Relaxed structures: La2O3

Films of La2O3 with (0001) faces were cut to different thicknesses. Each has the bulk's composition, and bare surfaces. The in-plane lattice was held at the bulk's, and all atoms relaxed.

The (0001) surface of La2O3 (P-3m1), 6.0 Å film, relaxed in PBEsol:
5
Lattice="3.9061 0 0 -1.9531 3.3828 0 0 0 17.2782" pbc="T T F"
O 1.953 1.128 6.564
La 0 2.255 7.166
O 0 0 8.639
La 1.953 1.128 10.112
O 0 2.255 10.714

The (0001) surface of La2O3 (P-3m1), 18.1 Å film, relaxed in PBEsol:
15
Lattice="3.9061 0 0 -1.9531 3.3828 0 0 0 29.3658" pbc="T T F"
O 1.953 1.128 6.567
La 0 2.255 7.168
O 0 0 8.658
La 1.953 1.128 10.124
O 0 2.255 10.781
O 1.953 1.128 12.545
La 0 2.255 13.201
O 0 0 14.683
La 1.953 1.128 16.165
O 0 2.255 16.821
O 1.953 1.128 18.585
La 0 2.255 19.241
O 0 0 20.708
La 1.953 1.128 22.198
O 0 2.255 22.799
